Relaxed structures: MgTiO3

Hydrostatic pressure was applied to MgTiO3. The atoms and the lattice relaxed at each pressure.

MgTiO3 (R-3), at 2.5 GPa, relaxed in PBEsol (VASP):
{"group": "R-3", "cell": {"a": 5.031, "c": 13.765}, "sites": [["Mg", "6c", 0, 0, 0.355], ["O", "18f", 0.0187, 0.6465, 0.4198], ["Ti", "6c", 0, 0, 0.1443]]}

MgTiO3 (R-3), at 2.5 GPa, relaxed in PBE (GPAW):
{"group": "R-3", "cell": {"a": 5.079, "c": 13.937}, "sites": [["Mg", "6c", 0, 0, 0.3548], ["O", "18f", 0.0177, 0.6462, 0.4198], ["Ti", "6c", 0, 0, 0.1438]]}

MgTiO3 (R-3), at 5 GPa, relaxed in PBEsol (VASP):
{"group": "R-3", "cell": {"a": 5.013, "c": 13.682}, "sites": [["Mg", "6c", 0, 0, 0.3551], ["O", "18f", 0.0192, 0.372, 0.4196], ["Ti", "6c", 0, 0, 0.1442]]}

MgTiO3 (R-3), at 5 GPa, relaxed in PBE (GPAW):
{"group": "R-3", "cell": {"a": 5.06, "c": 13.849}, "sites": [["Mg", "6c", 0, 0, 0.3549], ["O", "18f", 0.0182, 0.647, 0.4196], ["Ti", "6c", 0, 0, 0.1438]]}

MgTiO3 (R-3), at 7.5 GPa, relaxed in PBEsol (VASP):
{"group": "R-3", "cell": {"a": 4.996, "c": 13.603}, "sites": [["Mg", "6c", 0, 0, 0.3551], ["O", "18f", 0.0187, 0.3137, 0.7527], ["Ti", "6c", 0, 0, 0.1442]]}

MgTiO3 (R-3), at 7.5 GPa, relaxed in PBE (GPAW):
{"group": "R-3", "cell": {"a": 5.041, "c": 13.765}, "sites": [["Mg", "6c", 0, 0, 0.3549], ["O", "18f", 0.0187, 0.6478, 0.4195], ["Ti", "6c", 0, 0, 0.1438]]}
